Relaxed structures: Ta4ReSe10

In Ta4ReSe10, every Se atom was replaced by S or Te. Each began in the structure of Ta4ReSe10, and the atoms and the lattice relaxed within its symmetry.

Ta4ReSe10 (Cm), relaxed in r2SCAN+rVV10:
{"group": "Cm", "cell": {"a": 18.83, "b": 3.415, "c": 10.2, "beta": 97.23}, "sites": [["Re", "2a", 0.0954, 0.5, 0.8102], ["Se", "2a", 0.0301, 0.5, 0.1936], ["Se", "2a", 0.0903, 0.5, 0.5631], ["Se", "2a", 0.1314, 0, 0.9907], ["Se", "2a", 0.1917, 0, 0.3635], ["Se", "2a", 0.2281, 0.5, 0.8025], ["Se", "2a", 0.291, 0.5, 0.1543], ["Se", "2a", 0.328, 0, 0.5992], ["Se", "2a", 0.3941, 0, 0.9569], ["Se", "2a", 0.4318, 0.5, 0.397], ["Se", "2a", 0.4962, 0.5, 0.7554], ["Ta", "2a", 0.1919, 0, 0.6172], ["Ta", "2a", 0.2957, 0.5, 0.4087], ["Ta", "2a", 0.3918, 0, 0.2143], ["Ta", "2a", 0.4977, 0.5, 0.0044]]}

Ta4ReS10 (Cm), relaxed in rVV10:
{"group": "Cm", "cell": {"a": 18.131, "b": 3.326, "c": 9.828, "beta": 98.91}, "sites": [["Re", "2a", 0.0955, 0.5, 0.8099], ["S", "2a", 0.031, 0.5, 0.1942], ["S", "2a", 0.0904, 0.5, 0.5629], ["S", "2a", 0.1313, 0, 0.9906], ["S", "2a", 0.191, 0, 0.3623], ["S", "2a", 0.228, 0.5, 0.8028], ["S", "2a", 0.2917, 0.5, 0.1563], ["S", "2a", 0.3286, 0, 0.6009], ["S", "2a", 0.3939, 0, 0.9549], ["S", "2a", 0.4305, 0.5, 0.3962], ["S", "2a", 0.4964, 0.5, 0.7553], ["Ta", "2a", 0.1922, 0, 0.6166], ["Ta", "2a", 0.2942, 0.5, 0.4118], ["Ta", "2a", 0.3935, 0, 0.2107], ["Ta", "2a", 0.4971, 0.5, 0.0056]]}

Ta4ReTe10 (Cm), relaxed in rVV10:
{"group": "Cm", "cell": {"a": 20.416, "b": 3.709, "c": 11.06, "beta": 97.35}, "sites": [["Re", "2a", 0.0967, 0.5, 0.8079], ["Ta", "2a", 0.1916, 0, 0.6175], ["Ta", "2a", 0.2973, 0.5, 0.4054], ["Ta", "2a", 0.3908, 0, 0.2154], ["Ta", "2a", 0.4956, 0.5, 0.0086], ["Te", "2a", 0.0311, 0.5, 0.1985], ["Te", "2a", 0.0891, 0.5, 0.5586], ["Te", "2a", 0.1309, 0, 0.9912], ["Te", "2a", 0.1916, 0, 0.3604], ["Te", "2a", 0.2308, 0.5, 0.8043], ["Te", "2a", 0.2883, 0.5, 0.15], ["Te", "2a", 0.3297, 0, 0.5997], ["Te", "2a", 0.3916, 0, 0.9555], ["Te", "2a", 0.4341, 0.5, 0.4012], ["Te", "2a", 0.4961, 0.5, 0.7565]]}

Ta4ReS10 (Cm), held on the lattice of Ta4ReSe10, spin-polarized, relaxed in r2SCAN+rVV10:
{"group": "Cm", "cell": {"a": 18.831, "b": 3.415, "c": 10.199, "beta": 97.24}, "sites": [["Re", "2a", 0.0955, 0.5, 0.8093], ["S", "2a", 0.0027, 0, 0.7649], ["S", "2a", 0.0263, 0.5, 0.1834], ["S", "2a", 0.0959, 0.5, 0.5741], ["S", "2a", 0.1258, 0, 0.9787], ["S", "2a", 0.1961, 0, 0.3714], ["S", "2a", 0.2215, 0.5, 0.7923], ["S", "2a", 0.2977, 0.5, 0.1687], ["S", "2a", 0.323, 0, 0.5916], ["S", "2a", 0.3999, 0, 0.9637], ["S", "2a", 0.4238, 0.5, 0.3869], ["Ta", "2a", 0.1916, 0, 0.6173], ["Ta", "2a", 0.2922, 0.5, 0.4157], ["Ta", "2a", 0.3952, 0, 0.2086], ["Ta", "2a", 0.4978, 0.5, 0.0042]]}

Ta4ReS10 (Cm), held on the lattice of Ta4ReSe10, spin-polarized, relaxed in rVV10:
{"group": "Cm", "cell": {"a": 18.999, "b": 3.462, "c": 10.301, "beta": 97.91}, "sites": [["Re", "2a", 0.0958, 0.5, 0.8089], ["S", "2a", 0.0021, 0, 0.7649], ["S", "2a", 0.0269, 0.5, 0.1848], ["S", "2a", 0.0955, 0.5, 0.5723], ["S", "2a", 0.1258, 0, 0.9798], ["S", "2a", 0.1956, 0, 0.3706], ["S", "2a", 0.2225, 0.5, 0.7931], ["S", "2a", 0.2974, 0.5, 0.1678], ["S", "2a", 0.3237, 0, 0.5924], ["S", "2a", 0.399, 0, 0.9627], ["S", "2a", 0.4244, 0.5, 0.3873], ["Ta", "2a", 0.1919, 0, 0.6168], ["Ta", "2a", 0.2928, 0.5, 0.4147], ["Ta", "2a", 0.3953, 0, 0.2084], ["Ta", "2a", 0.4966, 0.5, 0.0064]]}
